Relaxed structures: AuAl

In AuAl, every Au atom was replaced by Cu or Ag. Each began in the structure of AuAl, and the atoms and the lattice relaxed within its symmetry.

AuAl (Pnma), relaxed in LDA (VASP):
{"group": "Pnma", "cell": {"a": 6.112, "b": 3.521, "c": 6.214}, "sites": [["Al", "4c", 0.1766, 0.25, 0.9262], ["Au", "4c", 0.0096, 0.25, 0.314]]}

AuAl (Pnma), relaxed in r2SCAN-L (VASP):
{"group": "Pnma", "cell": {"a": 6.197, "b": 3.55, "c": 6.357}, "sites": [["Al", "4c", 0.1755, 0.25, 0.9297], ["Au", "4c", 0.0067, 0.25, 0.3114]]}

AuAl (Pnma), relaxed in HSE06 (our DFT code):
{"group": "Pnma", "cell": {"a": 6.355, "b": 3.381, "c": 6.387}, "sites": [["Al", "4c", 0.1767, 0.25, 0.9362], ["Au", "4c", 0.0082, 0.25, 0.3129]]}

AuAl (Pnma), relaxed in vdW-DF (SIESTA):
{"group": "Pnma", "cell": {"a": 6.419, "b": 3.598, "c": 6.514}, "sites": [["Al", "4c", 0.1813, 0.25, 0.9301], ["Au", "4c", 0.0083, 0.25, 0.3078]]}

CuAl (Pnma), unstable to distortion according to a learned potential, relaxed in PBEsol (our DFT code):
{"group": "Pnma", "cell": {"a": 6.337, "b": 2.86, "c": 6.053}, "sites": [["Al", "4c", 0.1802, 0.25, 0.0566], ["Cu", "4c", 0.0108, 0.25, 0.6705]]}

CuAl (Pnma), unstable to distortion according to a learned potential, relaxed in LDA (VASP):
{"group": "Pnma", "cell": {"a": 6.278, "b": 2.845, "c": 5.988}, "sites": [["Al", "4c", 0.1803, 0.25, 0.0576], ["Cu", "4c", 0.0108, 0.25, 0.6701]]}

CuAl (Pnma), unstable to distortion according to a learned potential, relaxed in r2SCAN (our DFT code):
{"group": "Pnma", "cell": {"a": 6.336, "b": 2.856, "c": 6.09}, "sites": [["Al", "4c", 0.1793, 0.25, 0.056], ["Cu", "4c", 0.0109, 0.25, 0.6705]]}

CuAl (Pnma), unstable to distortion according to a learned potential, relaxed in r2SCAN-L (VASP):
{"group": "Pnma", "cell": {"a": 6.322, "b": 2.858, "c": 6.14}, "sites": [["Al", "4c", 0.1779, 0.25, 0.0555], ["Cu", "4c", 0.0114, 0.25, 0.671]]}

CuAl (Pnma), unstable to distortion according to a learned potential, relaxed in HSE06 (our DFT code):
{"group": "Pnma", "cell": {"a": 6.414, "b": 2.832, "c": 6.208}, "sites": [["Al", "4c", 0.1791, 0.25, 0.0548], ["Cu", "4c", 0.0109, 0.25, 0.6705]]}

AgAl (Pnma), unstable to distortion according to a learned potential, relaxed in PBEsol (our DFT code):
{"group": "Pnma", "cell": {"a": 6.584, "b": 3.039, "c": 6.714}, "sites": [["Ag", "4c", 0.0121, 0.25, 0.32], ["Al", "4c", 0.1747, 0.25, 0.9512]]}

AgAl (Pnma), unstable to distortion according to a learned potential, relaxed in LDA (VASP):
{"group": "Pnma", "cell": {"a": 6.514, "b": 3.034, "c": 6.62}, "sites": [["Ag", "4c", 0.0119, 0.25, 0.3201], ["Al", "4c", 0.1752, 0.25, 0.9497]]}

AgAl (Pnma), unstable to distortion according to a learned potential, relaxed in r2SCAN (our DFT code):
{"group": "Pnma", "cell": {"a": 6.602, "b": 3.042, "c": 6.81}, "sites": [["Ag", "4c", 0.0137, 0.25, 0.3207], ["Al", "4c", 0.1718, 0.25, 0.9521]]}

AgAl (Pnma), unstable to distortion according to a learned potential, relaxed in r2SCAN-L (VASP):
{"group": "Pnma", "cell": {"a": 6.596, "b": 3.039, "c": 6.905}, "sites": [["Ag", "4c", 0.0145, 0.25, 0.3213], ["Al", "4c", 0.1692, 0.25, 0.9533]]}

AgAl (Pnma), unstable to distortion according to a learned potential, relaxed in HSE06 (our DFT code):
{"group": "Pnma", "cell": {"a": 6.711, "b": 2.99, "c": 6.898}, "sites": [["Ag", "4c", 0.0148, 0.25, 0.3213], ["Al", "4c", 0.1717, 0.25, 0.9545]]}

AgAl (Pnma), unstable to distortion according to a learned potential, relaxed in vdW-DF (SIESTA):
{"group": "Pnma", "cell": {"a": 6.733, "b": 3.175, "c": 7.056}, "sites": [["Ag", "4c", 0.0137, 0.25, 0.3203], ["Al", "4c", 0.1709, 0.25, 0.9534]]}

CuAl (Pnma), held on the lattice of AuAl, relaxed in PBEsol (our DFT code):
{"group": "Pnma", "cell": {"a": 6.17, "b": 3.521, "c": 6.272}, "sites": [["Al", "4c", 0.1784, 0.25, 0.9224], ["Cu", "4c", 0.0088, 0.25, 0.3282]]}

CuAl (Pnma), held on the lattice of AuAl, relaxed in LDA (VASP):
{"group": "Pnma", "cell": {"a": 6.112, "b": 3.521, "c": 6.214}, "sites": [["Al", "4c", 0.1795, 0.25, 0.9203], ["Cu", "4c", 0.0085, 0.25, 0.3277]]}

CuAl (Pnma), held on the lattice of AuAl, relaxed in r2SCAN (our DFT code):
{"group": "Pnma", "cell": {"a": 6.175, "b": 3.548, "c": 6.298}, "sites": [["Al", "4c", 0.1779, 0.25, 0.9246], ["Cu", "4c", 0.008, 0.25, 0.3254]]}

CuAl (Pnma), held on the lattice of AuAl, relaxed in r2SCAN-L (VASP):
{"group": "Pnma", "cell": {"a": 6.198, "b": 3.55, "c": 6.357}, "sites": [["Al", "4c", 0.177, 0.25, 0.9289], ["Cu", "4c", 0.0068, 0.25, 0.3229]]}

CuAl (Pnma), held on the lattice of AuAl, relaxed in HSE06 (our DFT code):
{"group": "Pnma", "cell": {"a": 6.354, "b": 3.38, "c": 6.388}, "sites": [["Al", "4c", 0.1763, 0.25, 0.9314], ["Cu", "4c", 0.0096, 0.25, 0.3296]]}
